Relaxed structures: BaAg2Sn3

In BaAg2Sn3, every Sn atom was replaced by Al, Ga or Ge. Each began in the structure of BaAg2Sn3, and the atoms and the lattice relaxed within its symmetry.

BaAg2Sn3 (P6/mmm), relaxed in vdW-DF3-opt1 (Quantum ESPRESSO):
{"group": "P6/mmm", "cell": {"a": 6.364, "c": 4.509}, "sites": [["Ag", "2c", "1/3", "2/3", 0], ["Ba", "1a", 0, 0, 0], ["Sn", "3g", 0, 0.5, 0.5]]}

BaAg2Sn3 (P6/mmm), relaxed in optB88-vdW (VASP):
{"group": "P6/mmm", "cell": {"a": 6.465, "c": 4.57}, "sites": [["Ag", "2c", "1/3", "2/3", 0], ["Ba", "1a", 0, 0, 0], ["Sn", "3g", 0, 0.5, 0.5]]}

BaAg2Sn3 (P6/mmm), relaxed in r2SCAN+D3(BJ)-ATM (our DFT code):
{"group": "P6/mmm", "cell": {"a": 6.375, "c": 4.533}, "sites": [["Ag", "2c", "1/3", "2/3", 0], ["Ba", "1a", 0, 0, 0], ["Sn", "3g", 0, 0.5, 0.5]]}

BaAg2Sn3 (P6/mmm), relaxed in LDA (SIESTA):
{"group": "P6/mmm", "cell": {"a": 6.293, "c": 4.481}, "sites": [["Ag", "2c", "1/3", "2/3", 0], ["Ba", "1a", 0, 0, 0], ["Sn", "3g", 0, 0.5, 0.5]]}

BaAg2Al3 (P6/mmm), relaxed in PBEsol (our DFT code):
{"group": "P6/mmm", "cell": {"a": 5.739, "c": 4.394}, "sites": [["Ag", "2c", "1/3", "2/3", 0], ["Al", "3g", 0, 0.5, 0.5], ["Ba", "1a", 0, 0, 0]]}

BaAg2Al3 (P6/mmm), relaxed in optB88-vdW (VASP):
{"group": "P6/mmm", "cell": {"a": 5.813, "c": 4.461}, "sites": [["Ag", "2c", "1/3", "2/3", 0], ["Al", "3g", 0, 0.5, 0.5], ["Ba", "1a", 0, 0, 0]]}

BaAg2Al3 (P6/mmm), relaxed in r2SCAN+D3(BJ)-ATM (our DFT code):
{"group": "P6/mmm", "cell": {"a": 5.754, "c": 4.433}, "sites": [["Ag", "2c", "1/3", "2/3", 0], ["Al", "3g", 0, 0.5, 0.5], ["Ba", "1a", 0, 0, 0]]}

BaAg2Al3 (P6/mmm), relaxed in HSE06 (our DFT code):
{"group": "P6/mmm", "cell": {"a": 5.772, "c": 4.507}, "sites": [["Ag", "2c", "1/3", "2/3", 0], ["Al", "3g", 0, 0.5, 0.5], ["Ba", "1a", 0, 0, 0]]}

BaAg2Al3 (P6/mmm), relaxed in LDA (SIESTA):
{"group": "P6/mmm", "cell": {"a": 5.685, "c": 4.376}, "sites": [["Ag", "2c", "1/3", "2/3", 0], ["Al", "3g", 0, 0.5, 0.5], ["Ba", "1a", 0, 0, 0]]}

BaAg2Ga3 (P6/mmm), relaxed in vdW-DF3-opt1 (Quantum ESPRESSO):
{"group": "P6/mmm", "cell": {"a": 5.737, "c": 4.43}, "sites": [["Ag", "2c", "1/3", "2/3", 0], ["Ba", "1a", 0, 0, 0], ["Ga", "3g", 0, 0.5, 0.5]]}

BaAg2Ga3 (P6/mmm), relaxed in optB88-vdW (VASP):
{"group": "P6/mmm", "cell": {"a": 5.825, "c": 4.501}, "sites": [["Ag", "2c", "1/3", "2/3", 0], ["Ba", "1a", 0, 0, 0], ["Ga", "3g", 0, 0.5, 0.5]]}

BaAg2Ga3 (P6/mmm), relaxed in r2SCAN+D3(BJ)-ATM (our DFT code):
{"group": "P6/mmm", "cell": {"a": 5.734, "c": 4.45}, "sites": [["Ag", "2c", "1/3", "2/3", 0], ["Ba", "1a", 0, 0, 0], ["Ga", "3g", 0, 0.5, 0.5]]}

BaAg2Ga3 (P6/mmm), relaxed in LDA (SIESTA):
{"group": "P6/mmm", "cell": {"a": 5.652, "c": 4.389}, "sites": [["Ag", "2c", "1/3", "2/3", 0], ["Ba", "1a", 0, 0, 0], ["Ga", "3g", 0, 0.5, 0.5]]}

BaAg2Ge3 (P6/mmm), relaxed in optB88-vdW (VASP):
{"group": "P6/mmm", "cell": {"a": 6.008, "c": 4.393}, "sites": [["Ag", "2c", "1/3", "2/3", 0], ["Ba", "1a", 0, 0, 0], ["Ge", "3g", 0, 0.5, 0.5]]}

BaAg2Ge3 (P6/mmm), relaxed in r2SCAN+D3(BJ)-ATM (our DFT code):
{"group": "P6/mmm", "cell": {"a": 5.924, "c": 4.345}, "sites": [["Ag", "2c", "1/3", "2/3", 0], ["Ba", "1a", 0, 0, 0], ["Ge", "3g", 0, 0.5, 0.5]]}

BaAg2Ge3 (P6/mmm), relaxed in LDA (SIESTA):
{"group": "P6/mmm", "cell": {"a": 5.844, "c": 4.306}, "sites": [["Ag", "2c", "1/3", "2/3", 0], ["Ba", "1a", 0, 0, 0], ["Ge", "3g", 0, 0.5, 0.5]]}

BaAg2Ga3 (P6/mmm), held on the lattice of BaAg2Sn3, relaxed in r2SCAN (our DFT code):
{"group": "P6/mmm", "cell": {"a": 6.416, "c": 4.551}, "sites": [["Ag", "2c", "1/3", "2/3", 0], ["Ba", "1a", 0, 0, 0], ["Ga", "3g", 0, 0.5, 0.5]]}

BaAg2Ga3 (P6/mmm), held on the lattice of BaAg2Sn3, relaxed in PBEsol (our DFT code):
{"group": "P6/mmm", "cell": {"a": 6.346, "c": 4.493}, "sites": [["Ag", "2c", "1/3", "2/3", 0], ["Ba", "1a", 0, 0, 0], ["Ga", "3g", 0, 0.5, 0.5]]}

BaAg2Ga3 (P6/mmm), held on the lattice of BaAg2Sn3, relaxed in optB88-vdW (VASP):
{"group": "P6/mmm", "cell": {"a": 6.465, "c": 4.57}, "sites": [["Ag", "2c", "1/3", "2/3", 0], ["Ba", "1a", 0, 0, 0], ["Ga", "3g", 0, 0.5, 0.5]]}

BaAg2Ga3 (P6/mmm), held on the lattice of BaAg2Sn3, relaxed in r2SCAN+D3(BJ)-ATM (our DFT code):
{"group": "P6/mmm", "cell": {"a": 6.375, "c": 4.534}, "sites": [["Ag", "2c", "1/3", "2/3", 0], ["Ba", "1a", 0, 0, 0], ["Ga", "3g", 0, 0.5, 0.5]]}

BaAg2Ga3 (P6/mmm), held on the lattice of BaAg2Sn3, relaxed in HSE06 (our DFT code):
{"group": "P6/mmm", "cell": {"a": 6.317, "c": 4.7}, "sites": [["Ag", "2c", "1/3", "2/3", 0], ["Ba", "1a", 0, 0, 0], ["Ga", "3g", 0, 0.5, 0.5]]}

BaAg2Ga3 (P6/mmm), held on the lattice of BaAg2Sn3, relaxed in LDA (SIESTA):
{"group": "P6/mmm", "cell": {"a": 6.293, "c": 4.481}, "sites": [["Ag", "2c", "1/3", "2/3", 0], ["Ba", "1a", 0, 0, 0], ["Ga", "3g", 0, 0.5, 0.5]]}
